Relaxed structures: Na3AlF6

One point defect at a time was put into Na3AlF6: F vacancy (site 1 of 3); F vacancy (site 3 of 3); Na vacancy (8-fold site). The perfect cell has 40 atoms. Its lattice was held, and the atoms relaxed.

Na3AlF6 (P21/c), relaxed in r2SCAN:
{"group": "P2_1/c", "cell": {"a": 5.358, "b": 5.583, "c": 9.364, "beta": 124.6}, "sites": [["Al", "2d", 0.5, 0, 0.5], ["F", "4e", 0.1768, 0.1749, 0.4514], ["F", "4e", 0.2688, 0.7305, 0.4333], ["F", "4e", 0.3894, 0.0479, 0.2798], ["Na", "2a", 0, 0, 0], ["Na", "4e", 0.2289, 0.058, 0.7465]]}

A neutral F vacancy (site 1 of 3) in Na3AlF6 (P21/c), 40-atom cell, spin-polarized, relaxed in r2SCAN:
39
Lattice="5.3576 5.583 0.0055 -5.3576 5.583 -0.0055 -5.3248 0 7.7029" pbc="T T T"
Na 0.002 0.01 0.005
Al -2.68 2.792 0
Al 2.681 2.801 0.003
F -1.224 1.804 0.396
F -1.211 7.387 0.361
F -1.789 4.291 0.516
F 3.581 4.294 0.54
F -3.274 2.53 1.693
F -3.263 8.102 1.698
Na -2.578 5.902 1.945
Na -0.094 8.701 1.898
Na -0.098 3.09 1.959
Na 2.775 5.906 1.963
F -4.771 5.328 2.152
F 0.582 5.311 2.153
F -0.887 1.498 3.357
F -0.86 7.091 3.35
F -6.819 4.603 3.477
F -1.467 4.618 3.491
Na -2.672 2.793 3.852
Al -5.349 5.581 3.85
Al 0.022 5.58 3.85
Na -2.662 8.376 3.853
F 1.505 6.543 4.212
F -3.879 6.567 4.219
F -4.459 4.076 4.345
F 0.89 4.063 4.355
F -5.919 5.84 5.551
F -0.533 5.852 5.552
Na -8.106 5.255 5.748
Na -2.701 5.301 5.698
Na -5.233 2.462 5.78
Na -5.239 8.043 5.817
F -2.067 3.086 6.004
F -2.055 8.635 6.012
F -8.903 6.889 7.165
F -3.537 6.88 7.179
F -4.108 9.365 7.321
Na -5.3 5.55 7.7

A neutral F vacancy (site 1 of 3) in Na3AlF6 (P21/c), 40-atom cell, spin-polarized, relaxed in PBEsol:
39
Lattice="5.4015 5.6167 0.0008 -5.4015 5.6167 -0.0008 -5.3753 0 7.7757" pbc="T T T"
Na 0.001 0.011 0.004
Al -2.701 2.811 0.001
Al -2.681 8.425 0.004
F -1.237 1.816 0.386
F -1.217 7.428 0.362
F -1.806 4.312 0.53
F 3.604 4.313 0.546
F -3.292 2.536 1.703
F -3.287 8.142 1.703
Na -0.08 8.735 1.92
Na -0.097 3.088 1.965
Na -2.61 5.913 1.981
Na 2.785 5.924 1.983
F 0.579 5.328 2.179
F -4.819 5.351 2.181
F -0.897 1.501 3.382
F -0.873 7.123 3.372
F -6.872 4.629 3.521
F -1.476 4.642 3.535
Na -2.697 2.808 3.892
Al -5.396 5.615 3.889
Al 0.019 5.612 3.885
Na -2.688 8.428 3.888
F -3.919 6.607 4.249
F 1.507 6.583 4.236
F -4.5 4.106 4.39
F 0.895 4.096 4.402
F -5.966 5.885 5.597
F -0.538 5.899 5.593
Na -5.295 2.497 5.842
Na -8.17 5.305 5.799
Na -2.724 5.355 5.75
Na -5.289 8.11 5.875
F -2.097 3.117 6.072
F -2.086 8.701 6.073
F -8.984 6.948 7.227
F -3.574 6.932 7.238
F -4.144 9.424 7.4
Na -5.352 5.584 7.774

A neutral F vacancy (site 3 of 3) in Na3AlF6 (P21/c), 40-atom cell, spin-polarized, relaxed in r2SCAN:
39
Lattice="5.3576 5.583 0.0055 -5.3576 5.583 -0.0055 -5.3248 0 7.7029" pbc="T T T"
Al -2.674 2.797 0.003
Na 0.001 5.578 0.006
Al -2.679 8.369 -0.001
F -1.208 1.812 0.376
F -1.199 7.395 0.383
F -1.784 4.293 0.519
F 3.562 4.301 0.51
F -3.253 2.529 1.701
F -3.267 8.114 1.691
Na -0.096 3.107 1.912
Na -0.078 8.702 1.905
Na -2.583 5.903 1.952
Na 2.777 5.91 1.963
F -4.772 5.328 2.143
F 0.594 5.302 2.157
F -0.873 1.503 3.35
F -0.87 7.081 3.33
F -6.818 4.607 3.472
F -1.459 4.6 3.482
Al -5.341 5.581 3.843
Na -2.663 8.376 3.848
Na -2.667 2.789 3.859
Al 0.014 5.579 3.851
F -3.866 6.558 4.217
F 1.49 6.552 4.216
F -4.459 4.07 4.333
F -4.46 9.659 4.369
F -5.9 5.829 5.548
F -0.566 5.861 5.544
Na -8.098 5.263 5.741
Na -5.242 2.472 5.792
Na -2.758 5.295 5.767
Na -5.222 8.043 5.822
F -2.068 8.639 6.011
F -8.888 6.857 7.191
F -3.537 6.88 7.2
F -4.11 3.773 7.296
F -4.107 9.361 7.337
Na 0.027 5.58 7.699

A neutral F vacancy (site 3 of 3) in Na3AlF6 (P21/c), 40-atom cell, spin-polarized, relaxed in PBEsol:
39
Lattice="5.4015 5.6167 0.0008 -5.4015 5.6167 -0.0008 -5.3753 0 7.7757" pbc="T T T"
Al -2.695 2.815 0.004
Na 0.003 5.609 0.006
Al -2.706 8.415 0.021
F -1.223 1.822 0.373
F -1.22 7.437 0.39
F -1.796 4.313 0.53
F 3.592 4.316 0.512
F -3.272 2.538 1.71
F -3.304 8.164 1.71
Na -0.106 3.11 1.941
Na -0.067 8.737 1.921
Na -2.616 5.918 1.979
Na 2.794 5.93 1.984
F 0.595 5.326 2.182
F -4.823 5.354 2.172
F -6.288 7.121 3.381
F -0.883 7.115 3.354
F -6.873 4.634 3.517
F -1.465 4.623 3.516
Na -2.7 2.813 3.888
Al -5.39 5.614 3.882
Al 0.012 5.612 3.885
Na -2.688 8.427 3.889
F -3.907 6.596 4.247
F 1.49 6.596 4.246
F -4.5 4.098 4.373
F -4.497 9.726 4.415
F -5.941 5.866 5.598
F -0.572 5.903 5.585
Na -5.297 2.504 5.844
Na -8.159 5.318 5.794
Na -2.78 5.347 5.817
Na -5.277 8.11 5.877
F -2.094 8.701 6.073
F -4.125 3.8 7.342
F -8.964 6.906 7.267
F -3.573 6.932 7.261
F -4.14 9.421 7.413
Na 0.019 5.612 7.763

A neutral Na vacancy (8-fold site) in Na3AlF6 (P21/c), 40-atom cell, spin-polarized, relaxed in r2SCAN:
39
Lattice="5.3576 5.583 0.0055 -5.3576 5.583 -0.0055 -5.3248 0 7.7029" pbc="T T T"
Na -5.317 5.642 0.035
Na -0.003 5.442 0.097
F -1.266 1.819 0.31
F -1.157 7.366 0.308
F -1.936 4.353 0.42
F 3.629 4.287 0.49
F -3.138 8.098 1.636
F -3.287 2.516 1.679
Na -0.104 8.668 1.881
Na -2.581 5.897 1.972
Na 2.821 5.9 1.95
F -4.755 5.287 2.162
F 0.612 5.431 2.234
F -6.297 6.963 3.404
F -0.872 7.154 3.395
F -1.434 10.106 3.475
F -1.508 4.738 3.585
Na -2.572 2.826 3.771
Na -2.786 8.398 3.797
Al -5.332 5.518 3.858
Al 0.005 5.634 3.907
F -3.903 6.551 4.237
F -3.876 1.042 4.283
F -4.41 4.048 4.344
F 0.89 4.163 4.467
F -5.892 5.729 5.572
F -0.557 5.921 5.61
Na -2.728 5.263 5.737
Na -5.276 2.534 5.82
Na -8.096 5.266 5.756
Na -5.217 7.974 5.772
F -1.986 3.038 5.967
F -2.158 8.62 5.981
F -4.003 3.806 7.223
F -3.566 6.849 7.199
F -8.864 6.891 7.151
F -4.204 9.312 7.332
Al -7.948 8.375 7.645
Al -2.7 8.379 7.697

A neutral Na vacancy (8-fold site) in Na3AlF6 (P21/c), 40-atom cell, spin-polarized, relaxed in PBEsol:
39
Lattice="5.4015 5.6167 0.0008 -5.4015 5.6167 -0.0008 -5.3753 0 7.7757" pbc="T T T"
Na -5.359 5.682 0.046
Na -0.001 5.464 0.104
F -1.297 1.82 0.302
F -1.166 7.407 0.302
F -1.958 4.373 0.425
F 3.666 4.306 0.491
F -3.138 8.137 1.645
F -3.319 2.528 1.684
Na -0.105 8.705 1.897
Na -2.609 5.918 1.995
Na 2.842 5.926 1.969
F -4.803 5.306 2.196
F 0.611 5.478 2.264
F -6.36 6.991 3.445
F -0.885 7.197 3.431
F -1.445 10.157 3.513
F -1.515 4.772 3.624
Na -2.59 2.846 3.798
Na -2.821 8.445 3.83
Al -5.384 5.546 3.9
Al 0.005 5.677 3.945
F -3.919 1.061 4.325
F -3.95 6.589 4.273
F -4.449 4.075 4.391
F 0.895 4.199 4.505
F -5.941 5.757 5.625
F -0.559 5.966 5.656
Na -8.165 5.309 5.81
Na -2.748 5.308 5.793
Na -5.273 8.033 5.824
Na -5.324 2.558 5.884
F -2.01 3.06 6.026
F -2.187 8.679 6.038
F -8.939 6.938 7.221
F -4.029 3.832 7.295
F -3.614 6.898 7.255
F -4.238 9.375 7.396
Al -8.012 8.424 7.72
Al -2.734 8.426 7.761
